Rb2AuGaH6 (Fm-3m)

This crystal was modelled from Rb2AuGaF6 (Fm-3m) by replacing F by H.

Method
The geometry is from PBEsol (GPAW, 600 eV cutoff) under symmetry constraints. Values from the machine-learned potential PET-MAD-S 1.6 follow a separate relaxation.

Computing times, on virtual CPUs of a shared server
Method | k-points | One run
PBEsol (GPAW) | 6×6×6 | 43 s on 2 CPUs
MS2 (GPAW) | 6×6×6 | 3.3 min on 2 CPUs
PET-MAD-S 1.6 | n/a | under 1 s on 1 CPU
One run is the wall time to compute the 10-atom cell from scratch, at fixed geometry with those k-points, plus any analysis of its bands, orbitals and charges, which differs between methods.

A machine-learned potential finds that this structure, once disturbed, distorts and gains at least 126 meV per atom. The density of states is a broadened average over interpolated bands, and can be 20% or more from the value at the Fermi level itself. PBEsol: This metal's phonons change too much with the k-mesh or smearing to give.

Structure
data_Rb2AuGaH6
_symmetry_space_group_name_H-M 'Fm-3m'
_symmetry_Int_Tables_number 225
_cell_length_a 7.986
_cell_length_b 7.986
_cell_length_c 7.986
_cell_angle_alpha 90
_cell_angle_beta 90
_cell_angle_gamma 90
loop_
_atom_site_label
_atom_site_fract_x
_atom_site_fract_y
_atom_site_fract_z
H1 0 0 0.2619
Ga1 0 0 0
Rb1 0.25 0.25 0.25
Au1 0 0 0.5

Stability
At 0 K, PET-MAD-S 1.6 finds it unstable, with imaginary vibration at the zone centre (down to 892i cm⁻¹).

Properties
Property | PBEsol | PET-MAD-S 1.6
Formation energy (eV/atom) | −0.074 | −0.054
Volume per atom (Å³) | 12.73 | 12.58
Density of states at E_F (states/eV per atom) | 0.14 | n/a

It has no band gap in PBEsol, and the states at the Fermi level are mainly Au d and H s.